Relaxed structures: Ru

In pure Ru, every Ru atom was replaced by Re or Os. Each began in the structure of Ru, and the atoms and the lattice relaxed within its symmetry.

Ru (P63/mmc), relaxed in revTPSS (VASP):
{"group": "P6_3/mmc", "cell": {"a": 2.699, "c": 4.272}, "sites": [["Ru", "2c", "1/3", "2/3", 0.25]]}
